Relaxed structures: MoWO6

Biaxial strain was applied to MoWO6 in the (001) plane. Positive strain is tensile. The atoms and the rest of the lattice relaxed, so that the only stress is the imposed one.

MoWO6 (P4mm), relaxed in LAK (VASP):
{"group": "P4mm", "cell": {"a": 5.305, "c": 4.072}, "sites": [["Mo", "1b", 0.5, 0.5, 0.9157], ["O", "1a", 0, 0, 0.5081], ["O", "1b", 0.5, 0.5, 0.4976], ["O", "4d", 0.2505, 0.2505, 0.0001], ["W", "1a", 0, 0, 0.0782]]}

MoWO6 (P4mm), +0.75% biaxial strain in the (001) plane, relaxed in r2SCAN (VASP):
{"group": "P4mm", "cell": {"a": 5.336, "c": 3.982}, "sites": [["Mo", "1b", 0.5, 0.5, 0.9274], ["O", "1a", 0, 0, 0.5075], ["O", "1b", 0.5, 0.5, 0.4981], ["O", "4d", 0.2507, 0.2507, 0.0001], ["W", "1a", 0, 0, 0.0664]]}

MoWO6 (P4mm), +0.75% biaxial strain in the (001) plane, relaxed in PBEsol (VASP):
{"group": "P4mm", "cell": {"a": 5.344, "c": 3.938}, "sites": [["Mo", "1b", 0.5, 0.5, 0.9324], ["O", "1a", 0, 0, 0.5103], ["O", "1b", 0.5, 0.5, 0.4955], ["O", "4d", 0.2508, 0.2508, 0.0004], ["W", "1a", 0, 0, 0.0601]]}

MoWO6 (P4mm), +0.75% biaxial strain in the (001) plane, relaxed in LAK (VASP):
{"group": "P4mm", "cell": {"a": 5.344, "c": 4.039}, "sites": [["Mo", "1b", 0.5, 0.5, 0.9215], ["O", "1a", 0, 0, 0.5065], ["O", "1b", 0.5, 0.5, 0.4996], ["O", "4d", 0.2504, 0.2504, 0.0001], ["W", "1a", 0, 0, 0.0721]]}

MoWO6 (P4mm), +1.5% biaxial strain in the (001) plane, relaxed in r2SCAN (VASP):
{"group": "P4mm", "cell": {"a": 5.376, "c": 3.957}, "sites": [["Mo", "1b", 0.5, 0.5, 0.9324], ["O", "1a", 0, 0, 0.506], ["O", "1b", 0.5, 0.5, 0.4999], ["O", "4d", 0.2506, 0.2506, 0.0002], ["W", "1a", 0, 0, 0.0608]]}

MoWO6 (P4mm), +1.5% biaxial strain in the (001) plane, relaxed in PBEsol (VASP):
{"group": "P4mm", "cell": {"a": 5.384, "c": 3.915}, "sites": [["Mo", "1b", 0.5, 0.5, 0.9378], ["O", "1a", 0, 0, 0.5085], ["O", "1b", 0.5, 0.5, 0.4976], ["O", "4d", 0.2508, 0.2508, 0.0005], ["W", "1a", 0, 0, 0.0541]]}

MoWO6 (P4mm), +1.5% biaxial strain in the (001) plane, relaxed in LAK (VASP):
{"group": "P4mm", "cell": {"a": 5.384, "c": 4.009}, "sites": [["Mo", "1b", 0.5, 0.5, 0.9267], ["O", "1a", 0, 0, 0.5049], ["O", "1b", 0.5, 0.5, 0.5012], ["O", "4d", 0.2504, 0.2504, 0.0003], ["W", "1a", 0, 0, 0.0661]]}

MoWO6 (P4mm), +2.25% biaxial strain in the (001) plane, relaxed in r2SCAN (VASP):
{"group": "P4mm", "cell": {"a": 5.416, "c": 3.935}, "sites": [["Mo", "1b", 0.5, 0.5, 0.9372], ["O", "1a", 0, 0, 0.5045], ["O", "1b", 0.5, 0.5, 0.5017], ["O", "4d", 0.2505, 0.2505, 0.0003], ["W", "1a", 0, 0, 0.0555]]}

MoWO6 (P4mm), +2.25% biaxial strain in the (001) plane, relaxed in PBEsol (VASP):
{"group": "P4mm", "cell": {"a": 5.423, "c": 3.896}, "sites": [["Mo", "1b", 0.5, 0.5, 0.9427], ["O", "1a", 0, 0, 0.5069], ["O", "1b", 0.5, 0.5, 0.4995], ["O", "4d", 0.2507, 0.2507, 0.0006], ["W", "1a", 0, 0, 0.0484]]}

MoWO6 (P4mm), +2.25% biaxial strain in the (001) plane, relaxed in LAK (VASP):
{"group": "P4mm", "cell": {"a": 5.424, "c": 3.988}, "sites": [["Mo", "1b", 0.5, 0.5, 0.9306], ["O", "1a", 0, 0, 0.5039], ["O", "1b", 0.5, 0.5, 0.5026], ["O", "4d", 0.2502, 0.2502, 0.0002], ["W", "1a", 0, 0, 0.0621]]}

MoWO6 (P4mm), +2.25% biaxial strain in the (001) plane, other dimensions held, relaxed in r2SCAN (VASP):
{"group": "P4mm", "cell": {"a": 5.416, "c": 4.014}, "sites": [["Mo", "1b", 0.5, 0.5, 0.9332], ["O", "1a", 0, 0, 0.4987], ["O", "1b", 0.5, 0.5, 0.5074], ["O", "4d", 0.2504, 0.2504, 0.9999], ["W", "1a", 0, 0, 0.061]]}

MoWO6 (P4mm), +2.25% biaxial strain in the (001) plane, other dimensions held, relaxed in PBEsol (VASP):
{"group": "P4mm", "cell": {"a": 5.423, "c": 3.964}, "sites": [["Mo", "1b", 0.5, 0.5, 0.9384], ["O", "1a", 0, 0, 0.5024], ["O", "1b", 0.5, 0.5, 0.5041], ["O", "4d", 0.2506, 0.2506, 0.0002], ["W", "1a", 0, 0, 0.0544]]}

MoWO6 (P4mm), +2.25% biaxial strain in the (001) plane, other dimensions held, relaxed in LAK (VASP):
{"group": "P4mm", "cell": {"a": 5.424, "c": 4.071}, "sites": [["Mo", "1b", 0.5, 0.5, 0.9276], ["O", "1a", 0, 0, 0.4974], ["O", "1b", 0.5, 0.5, 0.5091], ["O", "4d", 0.2502, 0.2502, 0.9999], ["W", "1a", 0, 0, 0.0663]]}
